Relaxed structures: Ag2BiInS4

The amount of Cl in Ag2BiInS4 was varied, by putting it in place of one S atom (site 2 of 3) in cells of 32 and 16 atoms. In each cell the atoms and the lattice relaxed.

Cl substituting for S (site 2 of 3) in Ag2BiInS4 (Pmn21), 6.25% Cl, relaxed in r2SCAN:
32
Lattice="0 6.565 6.3955 0 -7.49 7.3595 8.5604 -0.4625 6.8775" pbc="T T T"
Ag 2.246 1.156 3.514
Bi 0 -2.753 4.037
S 2.152 -1.267 4.389
S 0 2.061 4.392
Bi 4.316 1.715 6.546
S 0 -2.702 6.891
In 0 2.175 6.882
Ag 6.462 -1.612 7.056
Ag 2.25 -1.517 7.173
In 0 -5.079 7.444
S 0 4.482 7.678
S 6.534 0.859 7.828
S 1.962 0.956 7.758
S 4.298 -2.835 7.887
S 2.026 -6.169 8.31
Ag 2.257 -0.141 9.949
In 4.077 3.974 9.911
In 4.484 -3.054 10.393
Ag 6.314 0.693 10.391
Bi 0 -3.161 10.51
S 3.988 1.661 10.76
S 6.18 4.885 10.879
S 4.573 -5.367 11.242
S 6.409 -1.73 11.266
S 2.38 -2.142 11.361
Cl 0 0.712 11.425
Bi 4.244 1.252 13.424
Ag 2.098 -2.075 13.933
Ag 6.311 -1.98 14.05
S 6.599 0.494 14.636
S 4.262 -3.298 14.764
Ag 6.303 -0.603 16.827

Cl substituting for S (site 2 of 3) in Ag2BiInS4 (Pmn21), 6.25% Cl, relaxed in PBEsol:
32
Lattice="0 6.782 6.5995 0 -7.2183 7.0611 8.4386 -0.2181 6.8303" pbc="T T T"
Ag 2.098 1.347 3.47
Bi 0 -2.582 3.945
S 2.147 -1.076 4.259
S 0 2.237 4.48
Bi 4.209 2.003 6.687
S 0 -2.499 6.828
Ag 2.259 -1.351 6.815
Ag 6.39 -1.455 6.915
In 0 2.294 6.993
In 0 -4.899 7.27
S 4.234 -2.494 7.757
S 6.428 0.928 7.805
S 1.93 0.951 7.767
S 0 4.611 7.774
S 2.011 -6.072 8.036
In 4.119 4.438 10.026
Bi 0 -2.776 10.181
Ag 2.324 0.528 10.152
In 4.32 -2.562 10.257
Ag 6.341 1.129 10.3
S 4.094 2.101 10.834
S 6.227 5.334 11.003
S 4.345 -4.9 11.065
S 6.291 -1.294 11.089
S 2.212 -1.666 11.234
Cl 0 1.224 11.405
Bi 4.23 1.785 13.517
Ag 6.179 -1.569 13.646
Ag 2.048 -1.673 13.745
S 4.205 -2.712 14.587
S 6.509 0.733 14.597
Ag 6.115 0.31 16.983

Cl substituting for S (site 2 of 3) in Ag2BiInS4 (Pmn21), 12.5% Cl, relaxed in r2SCAN:
16
Lattice="0 -0.497 6.905 0 -7.0125 0.5216 8.7567 0 0" pbc="T T T"
In 0 -4.607 0.769
S 4.378 -2.34 1.02
S 0 -2.122 0.95
S 2.079 -5.729 1.42
S 6.678 -5.729 1.42
Bi 0 -2.691 3.547
In 4.378 -2.489 3.556
Ag 2.393 -6.256 3.854
Ag 6.363 -6.256 3.854
S 2.259 -1.49 4.389
S 6.497 -1.49 4.389
S 4.378 -4.812 4.46
Cl 0 -5.415 5.199
Ag 2.247 -1.683 6.972
Ag 6.509 -1.683 6.972
Bi 4.378 -5.316 7.091

Cl substituting for S (site 2 of 3) in Ag2BiInS4 (Pmn21), 12.5% Cl, relaxed in PBEsol:
16
Lattice="0 -0.4229 6.8581 0 -6.9295 0.4488 8.5872 0 0" pbc="T T T"
In 0 -4.577 0.749
S 4.294 -2.263 0.946
S 0 -2.095 0.895
S 2.056 -5.746 1.385
S 6.531 -5.746 1.385
Bi 0 -2.697 3.497
In 4.294 -2.347 3.469
Ag 2.359 -6.09 3.816
Ag 6.228 -6.09 3.816
S 4.294 -4.673 4.372
S 2.164 -1.397 4.354
S 6.423 -1.397 4.354
Cl 0 -5.304 5.122
Ag 2.194 -1.616 6.872
Ag 6.393 -1.616 6.872
Bi 4.294 -5.194 6.999
